Tetragonal CrHfF6 from first principles

The starting structure is a calculated one, made by putting other elements into a structure from the Materials Project or the Crystallography Open Database and relaxing it with the learned potential PET-OMat.

PBEsol: plane-wave DFT (VASP), gave the structure
HSE06: hybrid DFT (Quantum ESPRESSO), at the PBEsol geometry

Computing times, on virtual CPUs of a shared Intel Xeon server
Method | k-points | One run
PBEsol (VASP) | 6×6×6 | not given
r2SCAN (Quantum ESPRESSO) | 6×6×6 | 8.2 min on 12 CPUs
HSE06 (Quantum ESPRESSO) | 3×3×3 | 17 min on 16 CPUs
CAM-B3LYP (VASP) | 3×3×3 | not given
PBEsol+DMFT (w2dynamics) | 8×8×8 | not given
One run is the wall time to compute the 8-atom cell from scratch, at fixed geometry with those k-points, plus any analysis of its bands, orbitals and charges, which differs between methods. DMFT's k-points and times are for primitive cells, which can have fewer atoms, and one run covers its bands and all the iterations of its loop.

The HSE06 k-mesh misses a band edge, which was reached by a step of 0.09 eV along the PBEsol bands. Bulk CrHfF6 was computed with parallel spins. At its relaxed geometry under PBEsol, one antiparallel start ends within 15 meV per magnetic atom, so the true order is left open.

The crystal is tetragonal (I4/mmm). Its primitive cell in JSON:
{"lattice_angstrom": [[-2.8153, 2.8153, 4.2785], [2.8153, -2.8153, 4.2785], [2.8153, 2.8153, -4.2785]], "species": ["F", "F", "F", "F", "F", "F", "Cr", "Hf"], "fractional": [[0.2703, 0.2703, 0.0], [0.7297, 0.7297, 0.0], [0.2485, 0.2485, 0.4971], [0.7515, 0.7515, 0.5029], [0.2485, 0.7515, 0.0], [0.7515, 0.2485, 0.0], [0.0, 0.0, 0.0], [0.5, 0.5, 0.0]]}

At 0 K, PBEsol finds a vibration that is very soft or unstable.

Band gap (eV): PBEsol gives 0.31, HSE06 gives 3.32
Formation energy (eV/atom): PBEsol gives −3.185
Spin moment per atom (μB): PBEsol gives 0.50, HSE06 gives 0.50
Volume per atom (Å³): PBEsol gives 16.96

In PBEsol the valence edge is mainly Cr d; the conduction edge is mainly Cr d. CAM-B3LYP typically makes a semiconductor's gap 2.5 eV too wide. The hybrid CAM-B3LYP in the program VASP disagrees on the band gap, giving 7.12 eV. Dynamical mean-field theory (PBEsol+DMFT in w2dynamics; U = 5.7 eV and J = 0.7 eV on Cr d; a static U of 12 eV on F p) describes the paramagnet at 600 K. Such results depend on U and J, and a gap is typically 0.6 eV off. The paramagnet is an insulator, whose states are 92% Cr d just below the gap and 11% just above. It has a gap of about 3.6 eV and unscreened d moments of up to 3.9 μB.